Relaxed structures: WMo4

Films of WMo4 with (110) faces were cut to different thicknesses. Each has the bulk's composition, and bare surfaces. Indices refer to the conventional cell of the ordered crystal (I4/m). On the cubic axes of the simpler crystal in which Mo and W aren't told apart, (110) is of the type {310}. The in-plane lattice was held at the bulk's, and all atoms relaxed.

WMo4 (I4/m), relaxed in LDA (Quantum ESPRESSO):
{"group": "I4/m", "cell": {"a": 6.969, "c": 3.112}, "sites": [["Mo", "8h", 0.1003, 0.3002, 0.5], ["W", "2a", 0, 0, 0]]}

The (110) surface of WMo4 (I4/m), 4.9 Å film, relaxed in LDA (Quantum ESPRESSO):
5
Lattice="3.1122 0 0 -1.5561 4.9274 0 0 0 16.9531" pbc="T T F"
Mo 0 1.086 6.708
Mo 1.556 2.919 7.465
W 1.556 0 8.477
Mo 0 2.008 9.488
Mo 1.556 3.841 10.245

The (110) surface of WMo4 (I4/m), 9.9 Å film, relaxed in LDA (Quantum ESPRESSO):
10
Lattice="3.1122 0 0 -1.5561 4.9274 0 0 0 21.8891" pbc="T T F"
Mo 0 1.08 6.719
Mo 1.556 2.935 7.494
W 0 4.922 8.461
Mo 0 1.985 9.486
Mo 1.556 3.952 10.439
Mo 1.556 0.976 11.45
Mo 0 2.942 12.403
W 0 0.006 13.428
Mo 1.556 1.992 14.395
Mo 0 3.847 15.17

The (110) surface of WMo4 (I4/m), 14.8 Å film, relaxed in LDA (Quantum ESPRESSO):
15
Lattice="3.1122 0 0 -1.5561 4.9274 0 0 0 26.825" pbc="T T F"
Mo 0 1.075 6.712
Mo 1.556 2.929 7.498
W 0 4.926 8.461
Mo 0 1.989 9.478
Mo 1.556 3.964 10.446
Mo 1.556 0.994 11.448
Mo 0 2.954 12.419
W 0 0 13.413
Mo 1.556 1.973 14.406
Mo 0 3.933 15.377
Mo 0 0.963 16.379
Mo 1.556 2.938 17.347
W 1.556 0.002 18.364
Mo 0 1.999 19.327
Mo 1.556 3.852 20.113
